Relaxed structures: ZnSe

Hydrostatic pressure was applied to ZnSe. The atoms and the lattice relaxed at each pressure.

ZnSe (F-43m), relaxed in PBE+D3(BJ) (CP2K):
{"group": "F-43m", "cell": {"a": 5.678}, "sites": [["Se", "4d", 0.25, 0.25, 0.75], ["Zn", "4a", 0, 0, 0]]}

ZnSe (F-43m), at 0.5 GPa, relaxed in PBEsol (VASP):
{"group": "F-43m", "cell": {"a": 5.624}, "sites": [["Se", "4d", 0.25, 0.25, 0.75], ["Zn", "4a", 0, 0, 0]]}

ZnSe (F-43m), at 0.5 GPa, relaxed in PBE (Quantum ESPRESSO):
{"group": "F-43m", "cell": {"a": 5.718}, "sites": [["Se", "4d", 0.25, 0.25, 0.75], ["Zn", "4a", 0, 0, 0]]}

ZnSe (F-43m), at 0.5 GPa, relaxed in PBE+D3(BJ) (CP2K):
{"group": "F-43m", "cell": {"a": 5.664}, "sites": [["Se", "4d", 0.25, 0.25, 0.75], ["Zn", "4a", 0, 0, 0]]}

ZnSe (F-43m), at 1 GPa, relaxed in PBEsol (VASP):
{"group": "F-43m", "cell": {"a": 5.611}, "sites": [["Se", "4d", 0.25, 0.25, 0.75], ["Zn", "4a", 0, 0, 0]]}

ZnSe (F-43m), at 1 GPa, relaxed in PBE (Quantum ESPRESSO):
{"group": "F-43m", "cell": {"a": 5.702}, "sites": [["Se", "4d", 0.25, 0.25, 0.75], ["Zn", "4a", 0, 0, 0]]}

ZnSe (F-43m), at 1 GPa, relaxed in PBE+D3(BJ) (CP2K):
{"group": "F-43m", "cell": {"a": 5.65}, "sites": [["Se", "4d", 0.25, 0.25, 0.75], ["Zn", "4a", 0, 0, 0]]}

ZnSe (F-43m), at 1.5 GPa, relaxed in PBEsol (VASP):
{"group": "F-43m", "cell": {"a": 5.598}, "sites": [["Se", "4d", 0.25, 0.25, 0.75], ["Zn", "4a", 0, 0, 0]]}

ZnSe (F-43m), at 1.5 GPa, relaxed in PBE (Quantum ESPRESSO):
{"group": "F-43m", "cell": {"a": 5.687}, "sites": [["Se", "4d", 0.25, 0.25, 0.75], ["Zn", "4a", 0, 0, 0]]}

ZnSe (F-43m), at 1.5 GPa, relaxed in PBE+D3(BJ) (CP2K):
{"group": "F-43m", "cell": {"a": 5.636}, "sites": [["Se", "4d", 0.25, 0.25, 0.75], ["Zn", "4a", 0, 0, 0]]}
